Relaxed structures: In5P4As

Biaxial strain was applied to In5P4As in the (0001) plane. Positive strain is tensile. Indices refer to the conventional cell of the ordered crystal (R3m). On the cubic axes of the simpler crystal in which P and As aren't told apart, (0001) is of the type {111}. The atoms and the rest of the lattice relaxed, so that the only stress is the imposed one.

In5P4As (R3m), -3% biaxial strain in the (0001) plane, relaxed in PBE (VASP):
{"group": "R3m", "cell": {"a": 4.118, "c": 52.907}, "sites": [["As", "3a", 0, 0, 0.4492], ["In", "3a", 0, 0, 0.2013], ["In", "3a", 0, 0, 0.3989], ["In", "3a", 0, 0, 0.6005], ["In", "3a", 0, 0, 0.8022], ["In", "3a", 0, 0, 0.9997], ["P", "3a", 0, 0, 0.0484], ["P", "3a", 0, 0, 0.2499], ["P", "3a", 0, 0, 0.6491], ["P", "3a", 0, 0, 0.8507]]}

In5P4As (R3m), -1.5% biaxial strain in the (0001) plane, relaxed in PBE (VASP):
{"group": "R3m", "cell": {"a": 4.182, "c": 52.442}, "sites": [["As", "3a", 0, 0, 0.5505], ["In", "3a", 0, 0, 0.0005], ["In", "3a", 0, 0, 0.1981], ["In", "3a", 0, 0, 0.3998], ["In", "3a", 0, 0, 0.6013], ["In", "3a", 0, 0, 0.799], ["P", "3a", 0, 0, 0.149], ["P", "3a", 0, 0, 0.3506], ["P", "3a", 0, 0, 0.7498], ["P", "3a", 0, 0, 0.9514]]}

In5P4As (R3m), +1.5% biaxial strain in the (0001) plane, relaxed in PBE (VASP):
{"group": "R3m", "cell": {"a": 4.309, "c": 51.581}, "sites": [["As", "3a", 0, 0, 0.4501], ["In", "3a", 0, 0, 0.2005], ["In", "3a", 0, 0, 0.3982], ["In", "3a", 0, 0, 0.5998], ["In", "3a", 0, 0, 0.8013], ["In", "3a", 0, 0, 0.999], ["P", "3a", 0, 0, 0.0491], ["P", "3a", 0, 0, 0.2507], ["P", "3a", 0, 0, 0.6499], ["P", "3a", 0, 0, 0.8514]]}

In5P4As (R3m), +3% biaxial strain in the (0001) plane, relaxed in PBE (VASP):
{"group": "R3m", "cell": {"a": 4.373, "c": 51.189}, "sites": [["As", "3a", 0, 0, 0.4503], ["In", "3a", 0, 0, 0.2003], ["In", "3a", 0, 0, 0.398], ["In", "3a", 0, 0, 0.5996], ["In", "3a", 0, 0, 0.8011], ["In", "3a", 0, 0, 0.9988], ["P", "3a", 0, 0, 0.0494], ["P", "3a", 0, 0, 0.2509], ["P", "3a", 0, 0, 0.6501], ["P", "3a", 0, 0, 0.8516]]}

In5P4As (R3m), +3% biaxial strain in the (0001) plane, other dimensions held, relaxed in PBE (VASP):
{"group": "R3m", "cell": {"a": 4.373, "c": 52.005}, "sites": [["As", "3a", 0, 0, 0.4502], ["In", "3a", 0, 0, 0.2005], ["In", "3a", 0, 0, 0.3982], ["In", "3a", 0, 0, 0.5997], ["In", "3a", 0, 0, 0.8013], ["In", "3a", 0, 0, 0.999], ["P", "3a", 0, 0, 0.0492], ["P", "3a", 0, 0, 0.2507], ["P", "3a", 0, 0, 0.6499], ["P", "3a", 0, 0, 0.8514]]}
